Computed properties of Ru2CuAl (Pmn21)

The starting structure is that of PtAl (P2_13), with Pt replaced by Ru and half of the Al replaced by Cu in one ordered arrangement.

Method
Structure relaxed by PBEsol in the program Quantum ESPRESSO. Relaxed separately: the machine-learned potential PET-OMat-S.

Computing times, on virtual CPUs of a shared server
Method | k-points | One run
PBEsol (Quantum ESPRESSO) | 8×7×8 | 2.2 min on 8 CPUs
PET-OMat-S | n/a | under 1 s on 1 CPU
One run is the wall time to compute the 8-atom cell from scratch, at fixed geometry with those k-points, plus any analysis of its bands, orbitals and charges, which differs between methods.

The density of states is a broadened average over interpolated bands, and can be 20% or more from the value at the Fermi level itself. The k-mesh alone can make changes of about 3% in the density of states, so its trend here is hardly resolved.

Structure
{"space_group": "Pmn21 (No. 31)", "abc_angstrom": [4.321, 4.554, 5.285], "angles": [90, 90, 90], "sites": [["Al", "2a", 0, 0.3277, 0.1256], ["Cu", "2a", 0, 0.8303, 0.8755], ["Ru", "2a", 0, 0.8188, 0.372], ["Ru", "2a", 0, 0.3175, 0.627]]}

Properties
Formation energy (eV/atom): PBEsol gives −0.084, PET-OMat-S gives −0.106
Bulk modulus (GPa): PET-OMat-S gives 206
Density of states within 0.4 eV of E_F (states/eV per atom): PBEsol gives 0.95

Stability
At 0 K, PET-OMat-S finds no imaginary vibration in a supercell of 64 atoms.